Crystal record: Pd3PtO2Cl4 (C2/m)

This crystal was derived from Pd2OCl2 (I41/amd) by replacing 25% of the Pd by Pt in an ordered pattern.

Method
We optimised the atoms and lattice with plane-wave r2SCAN in VASP, keeping the symmetry. For comparison we relaxed it with the hybrid HSE06 (VASP) and PBEsol (VASP).

Computing times, on virtual CPUs of a shared Intel Xeon server
Method | k-points | One run
r2SCAN (VASP) | 5×5×5 | 4.8 min on 2 CPUs
PBEsol (VASP) | 5×5×5 | 4.5 min on 1 CPU
HSE06 (VASP) | 3×3×3 | 14 min on 16 CPUs
One run is the wall time to compute the 10-atom cell from scratch, at fixed geometry with those k-points, plus any analysis of its bands, orbitals and charges, which differs between methods. Semilocal runs correct the energies, forces and stresses of HSE06 (VASP) for a coarse k-mesh, and a single run's time leaves them out.

Spin-orbit coupling is left out of the properties listed below, though the crystal holds Pt. The HSE06 k-mesh is coarse, which can put its gap about 0.05 eV off.

Structure
The crystal is monoclinic (C2/m). Its primitive cell in POSCAR format:
Pd3PtO2Cl4
1.0
-3.2042 3.1897 4.9158
3.2042 -3.2244 4.9385
3.2042 3.2244 -4.9385
O Cl Pt Pd
2 4 1 3
Direct
0.2507 0.7493 0.5015
0.4993 0.5007 0.9985
0.7961 0.7967 0.9994
0.9539 0.4533 0.5006
0.5466 0.0477 0.4989
0.2034 0.2023 0.0011
0.375 0.625 0.75
0.375 0.125 0.75
0.875 0.625 0.25
0.375 0.625 0.25

Properties
Band gap (eV): r2SCAN gives 0.93, HSE06 gives 2.27, PBEsol gives 0.65
Formation energy (eV/atom): r2SCAN gives −0.577, HSE06 gives −0.607, PBEsol gives −0.445
Volume per atom (Å³): r2SCAN gives 20.25, HSE06 gives 20.41, PBEsol gives 19.84
Harmonic-mean electron mass (m_e): PBEsol gives 1.224
Harmonic-mean hole mass (m_e): r2SCAN gives 1.70, HSE06 gives 1.61, PBEsol gives 1.61

In r2SCAN the gap is indirect; the valence edge is mainly Cl p, Pt d and Pd d; the conduction edge is mainly Pd d. The machine-learned potential MACE-MPA-0 disagrees on the volume per atom, giving 22.10 Å³.

Stability
At 0 K, the machine-learned potential MACE-MPA-0 finds no imaginary vibration in a supercell of 80 atoms.